Relaxed structures: Mg3WPt12

In Mg3WPt12, every Pt atom was replaced by Ni, Cu, Pd or Au. Each began in the structure of Mg3WPt12, and the atoms and the lattice relaxed within its symmetry.

Mg3WPt12 (P4/mmm), relaxed in PBEsol (Quantum ESPRESSO):
{"group": "P4/mmm", "cell": {"a": 3.91, "c": 15.646}, "sites": [["Mg", "1a", 0, 0, 0], ["Mg", "2g", 0, 0, 0.2464], ["Pt", "1c", 0.5, 0.5, 0], ["Pt", "1d", 0.5, 0.5, 0.5], ["Pt", "2h", 0.5, 0.5, 0.251], ["Pt", "4i", 0, 0.5, 0.1245], ["Pt", "4i", 0, 0.5, 0.3784], ["W", "1b", 0, 0, 0.5]]}

Mg3WNi12 (P4/mmm), spin-polarized, relaxed in PBEsol (Quantum ESPRESSO):
{"group": "P4/mmm", "cell": {"a": 3.594, "c": 14.342}, "sites": [["Mg", "1a", 0, 0, 0], ["Mg", "2g", 0, 0, 0.25], ["Ni", "1c", 0.5, 0.5, 0], ["Ni", "1d", 0.5, 0.5, 0.5], ["Ni", "2h", 0.5, 0.5, 0.2513], ["Ni", "4i", 0, 0.5, 0.1255], ["Ni", "4i", 0, 0.5, 0.3796], ["W", "1b", 0, 0, 0.5]]}

Mg3WCu12 (P4/mmm), relaxed in PBEsol (Quantum ESPRESSO):
{"group": "P4/mmm", "cell": {"a": 3.781, "c": 14.25}, "sites": [["Cu", "1c", 0.5, 0.5, 0], ["Cu", "1d", 0.5, 0.5, 0.5], ["Cu", "2h", 0.5, 0.5, 0.2518], ["Cu", "4i", 0, 0.5, 0.1262], ["Cu", "4i", 0, 0.5, 0.3785], ["Mg", "1a", 0, 0, 0], ["Mg", "2g", 0, 0, 0.2523], ["W", "1b", 0, 0, 0.5]]}

Mg3WPd12 (P4/mmm), relaxed in PBEsol (Quantum ESPRESSO):
{"group": "P4/mmm", "cell": {"a": 3.889, "c": 15.708}, "sites": [["Mg", "1a", 0, 0, 0], ["Mg", "2g", 0, 0, 0.2484], ["Pd", "1c", 0.5, 0.5, 0], ["Pd", "1d", 0.5, 0.5, 0.5], ["Pd", "2h", 0.5, 0.5, 0.2532], ["Pd", "4i", 0, 0.5, 0.1256], ["Pd", "4i", 0, 0.5, 0.381], ["W", "1b", 0, 0, 0.5]]}

Mg3WAu12 (P4/mmm), relaxed in PBEsol (Quantum ESPRESSO):
{"group": "P4/mmm", "cell": {"a": 4.101, "c": 16.078}, "sites": [["Au", "1c", 0.5, 0.5, 0], ["Au", "1d", 0.5, 0.5, 0.5], ["Au", "2h", 0.5, 0.5, 0.2522], ["Au", "4i", 0, 0.5, 0.1258], ["Au", "4i", 0, 0.5, 0.3784], ["Mg", "1a", 0, 0, 0], ["Mg", "2g", 0, 0, 0.2514], ["W", "1b", 0, 0, 0.5]]}

Mg3WAu12 (P4/mmm), held on the lattice of Mg3WPt12, relaxed in r2SCAN (VASP):
{"group": "P4/mmm", "cell": {"a": 3.932, "c": 15.737}, "sites": [["Au", "1c", 0.5, 0.5, 0], ["Au", "1d", 0.5, 0.5, 0.5], ["Au", "2h", 0.5, 0.5, 0.2492], ["Au", "4i", 0, 0.5, 0.1243], ["Au", "4i", 0, 0.5, 0.3739], ["Mg", "1a", 0, 0, 0], ["Mg", "2g", 0, 0, 0.2489], ["W", "1b", 0, 0, 0.5]]}

Mg3WAu12 (P4/mmm), held on the lattice of Mg3WPt12, relaxed in PBEsol (Quantum ESPRESSO):
{"group": "P4/mmm", "cell": {"a": 3.91, "c": 15.648}, "sites": [["Au", "1c", 0.5, 0.5, 0], ["Au", "1d", 0.5, 0.5, 0.5], ["Au", "2h", 0.5, 0.5, 0.2495], ["Au", "4i", 0, 0.5, 0.1245], ["Au", "4i", 0, 0.5, 0.3744], ["Mg", "1a", 0, 0, 0], ["Mg", "2g", 0, 0, 0.249], ["W", "1b", 0, 0, 0.5]]}
